Relaxed structures: Ag2Zn2F7

In Ag2Zn2F7, every Ag atom was replaced by Cu or Au. Each began in the structure of Ag2Zn2F7, and the atoms and the lattice relaxed within its symmetry.

Cu2Zn2F7 (C2/m), held on the lattice of Ag2Zn2F7, spin-polarized, relaxed in PBEsol:
{"group": "C2/m", "cell": {"a": 6.849, "b": 9.061, "c": 5.586, "beta": 94.15}, "sites": [["Cu", "4g", 0, 0.3316, 0], ["F", "2c", 0, 0, 0.5], ["F", "4i", 0.0907, 0.5, 0.2872], ["F", "8j", 0.2217, 0.33, 0.8111], ["Zn", "4i", 0.236, 0.5, 0.5982]]}
